Computed properties of PbGeN2F2 (Cmmm)

PbGeN2F2 was modelled from SnGeN2F2 (Cmmm; itself made from GeO2 by substitution) by replacing Sn by Pb.

VASP relaxed the cell in PBEsol, with PBE PAW potentials (N, F, Ge_d, Pb_d), a 520 eV cutoff, Gaussian smearing of 0.1 eV. A copy was also relaxed with the machine-learned potential PET-MAD-S 1.6.

Computing times, on virtual CPUs of a shared server
Method | k-points | One run
PBEsol (VASP) | 8×8×12 | not given
r2SCAN (GPAW) | 8×8×12 | 3.8 min on 8 CPUs
PET-MAD-S 1.6 | n/a | under 1 s on 1 CPU
One run is the wall time to compute the 6-atom cell from scratch, at fixed geometry with those k-points, plus any analysis of its bands, orbitals and charges, which differs between methods.

A machine-learned potential finds that this structure, once disturbed, distorts and gains at least 58 meV per atom. The density of states is a broadened average over interpolated bands, and can be 20% or more from the value at the Fermi level itself. The orbitals' densities at the program's own Fermi level add up to more than the PBEsol density of states. Two such values in three are over 10% too low, and some by half.

data_PbGeN2F2
_symmetry_space_group_name_H-M 'Cmmm'
_symmetry_Int_Tables_number 65
_cell_length_a 6.241
_cell_length_b 7.489
_cell_length_c 3.382
_cell_angle_alpha 90
_cell_angle_beta 90
_cell_angle_gamma 90
loop_
_atom_site_label
_atom_site_fract_x
_atom_site_fract_y
_atom_site_fract_z
N1 0.2173 0 0.5
F1 0 0.3288 0
Ge1 0 0.5 0.5
Pb1 0 0 0

At 0 K, PET-MAD-S 1.6 finds it unstable, with imaginary vibration at the zone centre (down to 141i cm⁻¹).

Property | Method and value
Formation energy (eV/atom) | PBEsol gives −0.533, PET-MAD-S 1.6 gives −0.583
Volume per atom (Å³) | PBEsol gives 13.17, PET-MAD-S 1.6 gives 13.24
Density of states at E_F (states/eV per atom) | PBEsol gives 0.08

It has no band gap in PBEsol, and the states at the Fermi level are mainly N p.